Relaxed structures: Mo3Re2S10

One point defect at a time was put into Mo3Re2S10: Mo vacancy (site 1 of 3); Mo vacancy (site 2 of 3); Re vacancy (site 2 of 2). The perfect cell has 30 atoms. Its lattice was held, and the atoms relaxed.

A neutral Mo vacancy (site 1 of 3) in Mo3Re2S10 (Cm), 30-atom cell, relaxed in r2SCAN+D3(BJ):
29
Lattice="0 -6.2994 0 8.8947 -1.5748 -0.2802 -0.8653 -3.1497 9.5753" pbc="T T T"
S 6.601 -4.722 -0.022
S 6.459 -1.573 0.079
S 1.782 -1.553 0.35
S 1.779 -4.75 0.354
Re 6.869 -6.317 1.772
Re 6.866 -3.128 1.773
S 4.507 -6.287 1.957
S 8.667 -4.722 2.023
S 4.501 -3.16 1.954
S 8.57 -7.874 2.138
Mo 4.966 -7.876 3.71
Mo 4.954 -4.721 3.721
S 2.575 -7.877 3.919
S 2.567 -4.723 3.93
S 6.721 -6.29 4.14
S 6.724 -3.158 4.14
Re 3.037 -6.305 5.647
Re 3.03 -3.145 5.653
S 0.667 -6.301 5.804
S 0.657 -3.148 5.827
S 4.77 -7.878 6.099
S 4.755 -4.722 6.11
S 7.65 -9.461 7.494
S 7.654 -6.29 7.493
Mo 1.144 -4.73 7.548
Mo 1.138 -7.871 7.55
S 2.867 -9.446 8.026
S 2.89 -6.303 8.019
Mo -0.724 -6.3 9.439

A neutral Mo vacancy (site 1 of 3) in Mo3Re2S10 (Cm), 30-atom cell, relaxed in rVV10:
29
Lattice="0 -6.3947 0 8.9803 -1.5987 -0.3201 -0.9138 -3.1974 9.6639" pbc="T T T"
S 6.65 -4.794 -0.062
S 6.518 -1.597 0.029
S 1.799 -4.822 0.364
S 1.8 -1.575 0.359
Re 6.93 -6.415 1.754
Re 6.926 -3.173 1.755
S 4.531 -6.384 1.943
S 4.524 -3.206 1.94
S 8.751 -4.792 2.017
S 8.663 -7.992 2.119
Mo 4.999 -7.995 3.722
Mo 4.989 -4.793 3.731
S 2.573 -7.997 3.929
S 2.565 -4.794 3.94
S 6.78 -6.386 4.16
S 6.782 -3.204 4.16
Re 3.042 -6.401 5.686
Re 3.035 -3.193 5.691
S 0.636 -6.397 5.844
S 0.627 -3.196 5.866
S 4.803 -7.998 6.146
S 4.788 -4.793 6.155
S 7.68 -9.612 7.526
S 7.682 -6.38 7.524
Mo 1.116 -7.989 7.614
Mo 1.123 -4.803 7.612
S 2.869 -9.59 8.1
S 2.892 -6.398 8.094
Mo -0.779 -6.396 9.53

A neutral Mo vacancy (site 2 of 3) in Mo3Re2S10 (Cm), 30-atom cell, relaxed in r2SCAN+D3(BJ):
29
Lattice="0 -6.2994 0 8.8947 -1.5748 -0.2802 -0.8653 -3.1497 9.5753" pbc="T T T"
Mo 8.883 -4.722 -0.257
Mo 0.004 -6.302 0.009
S 6.488 -4.725 -0.042
S 6.513 -1.576 -0.043
S 1.745 -4.721 0.474
S 1.756 -1.578 0.463
Re 6.972 -6.285 1.67
Re 6.967 -3.166 1.669
S 4.625 -6.281 1.88
S 4.62 -3.167 1.877
S -0.209 -6.303 2.399
S -0.209 -3.148 2.422
Mo 5.108 -7.876 3.553
S 2.681 -7.872 3.912
S 6.765 -6.276 4.016
S 2.556 -4.723 4.01
S 6.759 -3.181 4.015
Re 2.969 -6.277 5.701
Re 2.971 -3.168 5.7
S 0.604 -6.311 5.892
S 0.608 -3.136 5.896
S 4.761 -7.872 5.979
S 4.665 -4.724 6.091
S 7.553 -9.447 7.565
S 7.563 -6.301 7.556
Mo 1.066 -4.728 7.642
Mo 1.053 -7.87 7.655
S 2.818 -9.438 8.069
S 2.821 -6.309 8.07

A neutral Mo vacancy (site 2 of 3) in Mo3Re2S10 (Cm), 30-atom cell, relaxed in rVV10:
29
Lattice="0 -6.3947 0 8.9803 -1.5987 -0.3201 -0.9138 -3.1974 9.6639" pbc="T T T"
Mo 8.97 -4.794 -0.297
S 6.541 -4.797 -0.083
S 6.564 -1.6 -0.084
Mo 0.005 -6.398 0.01
S 1.77 -4.793 0.482
S 1.781 -1.602 0.471
Re 7.03 -6.382 1.659
Re 7.024 -3.213 1.658
S 4.647 -6.372 1.872
S 4.642 -3.223 1.869
S -0.208 -6.399 2.435
S -0.208 -3.196 2.456
Mo 5.14 -7.996 3.563
S 2.678 -7.99 3.923
S 6.815 -6.367 4.039
S 2.559 -4.794 4.014
S 6.811 -3.233 4.038
Re 2.974 -6.37 5.736
Re 2.978 -3.217 5.734
S 0.573 -6.406 5.929
S 0.579 -3.184 5.934
S 4.791 -7.99 6.023
S 4.702 -4.795 6.128
S 7.584 -9.59 7.588
S 7.593 -6.397 7.58
Mo 1.032 -7.989 7.718
Mo 1.045 -4.799 7.706
S 2.821 -9.581 8.141
S 2.825 -6.403 8.142

A neutral Re vacancy (site 2 of 2) in Mo3Re2S10 (Cm), 30-atom cell, relaxed in r2SCAN+D3(BJ):
29
Lattice="0 -6.2994 0 8.8947 -1.5748 -0.2802 -0.8653 -3.1497 9.5753" pbc="T T T"
Mo 8.86 -7.869 -0.232
Mo 8.876 -4.727 -0.248
S 6.486 -4.732 -0.026
S 6.476 -1.569 -0.014
S 1.734 -4.732 0.467
S 1.73 -1.564 0.468
Re 6.925 -6.296 1.719
Re 6.946 -3.155 1.699
S 4.549 -6.299 1.901
S 4.579 -3.152 1.853
S 8.674 -4.733 2.143
S 8.66 -7.867 2.157
Mo 5.034 -7.906 3.621
Mo 5.026 -4.698 3.623
S 2.674 -7.899 3.866
S 2.668 -4.707 3.868
S 6.752 -6.297 4.096
S 6.801 -3.155 4.069
Re 3.129 -3.153 5.547
S 0.744 -3.145 5.84
S 0.604 -6.297 5.943
S 4.785 -7.881 5.972
S 4.778 -4.73 5.975
S 7.556 -9.458 7.576
Mo 1.064 -7.846 7.642
S 7.558 -6.287 7.58
Mo 1.067 -4.743 7.642
S 2.874 -9.444 7.939
S 2.772 -6.296 8.079

A neutral Re vacancy (site 2 of 2) in Mo3Re2S10 (Cm), 30-atom cell, relaxed in rVV10:
29
Lattice="0 -6.3947 0 8.9803 -1.5987 -0.3201 -0.9138 -3.1974 9.6639" pbc="T T T"
Mo 8.946 -7.988 -0.271
Mo 8.963 -4.798 -0.288
S 6.538 -4.803 -0.067
S 6.526 -1.593 -0.055
S 1.759 -4.803 0.475
S 1.754 -1.587 0.476
Re 6.983 -6.391 1.707
Re 7.003 -3.203 1.688
S 4.6 -3.2 1.838
S 4.572 -6.395 1.886
S -0.234 -6.387 2.472
S -0.219 -3.206 2.458
Mo 5.069 -8.025 3.629
Mo 5.061 -4.769 3.631
S 2.671 -8.014 3.878
S 2.666 -4.783 3.881
S 6.811 -6.393 4.117
S 6.858 -3.202 4.095
Re 3.138 -3.2 5.585
S 0.714 -3.193 5.881
S 4.809 -7.992 6.017
S 0.581 -6.392 5.977
S 4.805 -4.808 6.021
S 7.585 -9.601 7.6
S 7.588 -6.382 7.603
Mo 1.042 -7.963 7.704
Mo 1.046 -4.817 7.704
S 2.874 -9.587 8.015
S 2.778 -6.391 8.142
